Crystal record: Co2SnO5 (C2/c)

The starting structure is that of Fe2TiO5 (C2/c), with Fe replaced by Co, and Ti replaced by Sn.

Method
VASP relaxed the atoms and the lattice in PBE+U, with PBE PAW potentials (O, Co, Sn_d), a 520 eV cutoff, Gaussian smearing of 0.05 eV, U = 3.32 eV on Co d and 5×5×4 k-points along the computed cell's own vectors. r2SCAN was run once at that geometry, with no U, from the same starting spins. The spins are collinear and spin–orbit coupling is left out, so no moment has an orbital part. An atom's moment is the part within a sphere round it, so the atoms' moments needn't add up to the cell's. In a test, such moments on V to Ni lay typically 0.2 to 0.4 μB from measured ordered moments. In a test, a search of spin orders like the one below ended with antiparallel spins for three in four known antiferromagnets, and with parallel ones for seven in eight ferromagnets.

Computing times, on virtual CPUs of a shared server
Method | k-points | Work | Runs | Total CPU time
PBE+U (VASP) | 5×5×4 | 1 cell of 16 atoms, relaxed | 17 | 10 h
r2SCAN (VASP) | 5×5×4 | 1 cell of 16 atoms, fixed geometry | 1 | 36 min
A total includes any relaxation, mostly from another method's geometry, and further runs for band edges, spin states, other properties or references, whose cells and meshes can differ.

The PBE+U formation energy is against the pure elements, each relaxed by the same method but with no U on Co. It includes the fitted corrections of Wang et al. (2021) that the Materials Project uses: −0.687 eV for each O and −1.638 eV for each Co. In a test on known compounds, such values lay typically 0.05 eV per atom from measured enthalpies, and over 0.18 in one case of ten. It doesn't show whether the crystal is stable against other compounds.

Results
Net spin moment of the 16-atom cell: PBE+U gives 0.00 μB, r2SCAN gives 0.00 μB
Formation energy: PBE+U gives −1.507 eV/atom
Volume: PBE+U gives 11.24 Å³ per atom

In PBE+U the state given has antiparallel spins that cancel, and a gap at the computed k-points. Its spins started with sizes of 4 μB on Co. The crystal was first relaxed from a start with parallel spins, and two other patterns of signs were then tried at that geometry. The lower lay 117 meV per atom of Co below the first state, so it was relaxed in its turn and is the one given. The first had parallel spins, with a net moment of 16.00 μB for this cell. An order that wasn't tried may lie lower. The same was done from low starting moments on Co, which ended 37 meV per atom higher, with no moment on Co. The relaxation kept the symmetry of the atoms and their starting spins. Any distortions of under 0.02 Å were then averaged out.

Structure
The crystal is monoclinic (C2/c). Its 16-atom cell in extended XYZ format, in Å:
16
Lattice="5.0614 -2.6364 -0.0388 5.0614 2.6364 -0.0388 -2.6417 0 6.7578" pbc="T T T"
O 4.401 -1.572 1.651
O 3.08 1.572 5.03
O 4.132 0.807 0.36
O 4.67 0.807 2.942
O 3.349 -0.807 6.32
O 2.811 -0.807 3.739
O 1.554 -0.817 1.134
O 7.248 -0.817 2.168
O 5.927 0.817 5.546
O 0.233 0.817 4.513
Co 1.679 -0.014 5.206
Co 4.481 -0.014 4.853
Co 5.802 0.014 1.475
Co 3 0.014 1.827
Sn -1.321 0 3.379
Sn 0 0 0

Spin moments in μB, in the same order of atoms:
PBE+U: 0.00 0.00 0.06 −0.06 0.06 −0.06 −0.17 0.17 −0.17 0.17 2.99 −2.99 2.99 −2.99 0.03 −0.03
r2SCAN: 0.00 0.00 0.05 −0.05 0.05 −0.05 −0.21 0.21 −0.21 0.21 2.90 −2.90 2.90 −2.90 0.03 −0.03